Crystal record: BeZn2CdSeTe3 (Pm)

This crystal was derived from BeZn3SeTe3 (Amm2; itself made from ZnTe by substitution) by replacing 33.3% of the Zn by Cd in an ordered pattern.

How was it computed?
r2SCAN: meta-GGA DFT (our DFT code), gave the structure
HSE06: hybrid DFT (our DFT code), at the r2SCAN geometry
PBEsol: plane-wave DFT (our DFT code), relaxed for itself

Computing times, on virtual CPUs of a shared AMD EPYC server
Method | k-points | One run
r2SCAN (our DFT code) | 7×4×4 | 1.8 min on 1 CPU
PBEsol (our DFT code) | 7×4×4 | 68 s on 1 CPU
MS2 (GPAW) | 7×4×4 | not given
HSE06 (our DFT code) | 4×2×2 | 80 s on 1 CPU
DD-RSH-CAM (VASP) | 4×2×2 | not given
One run is the wall time to compute the 8-atom cell from scratch, at fixed geometry with those k-points, plus any analysis of its bands, orbitals and charges, which differs between methods. One run of DD-RSH-CAM (VASP) leaves out the run for its permittivity.

Spin-orbit coupling is left out of the properties listed below, though the crystal holds Te.

Where are the atoms?
The crystal is monoclinic (Pm). Its primitive cell in extended XYZ format, in Å:
8
Lattice="4.2188 0 0 0 4.2359 6.0419 0 -4.2523 6.0535" pbc="T T T"
Be 2.109 -0.012 3.026
Cd 0 -2.064 6.137
Zn 2.109 -0.016 8.973
Zn 0 2.036 6.086
Se 0 0.093 7.631
Te 2.109 -2.039 4.348
Te 0 -0.084 1.677
Te 2.109 2.028 4.456

What is known of its stability?
At 0 K, r2SCAN finds no imaginary vibration at the zone centre. Its r2SCAN energy of mixing from BeZn3SeTe3 and BeCd3SeTe3 in the Amm2 structure is +16 meV/atom.

What does the calculation predict?
Property | r2SCAN | HSE06 | PBEsol
Band gap (eV) | 1.31 | 1.76 | 0.82
Formation energy (eV/atom) | −0.571 | n/a | −0.415
Volume per atom (Å³) | 27.07 | n/a | 26.38
Mean static permittivity | 10.1 | n/a | n/a
Bulk modulus (GPa) | n/a | n/a | 53
Harmonic-mean electron mass (m_e) | 0.143 | n/a | 0.108

In r2SCAN the gap is direct; the valence edge is mainly Te p. mBEEF in the program VASP has no result, as its relaxation didn't settle in 14 steps.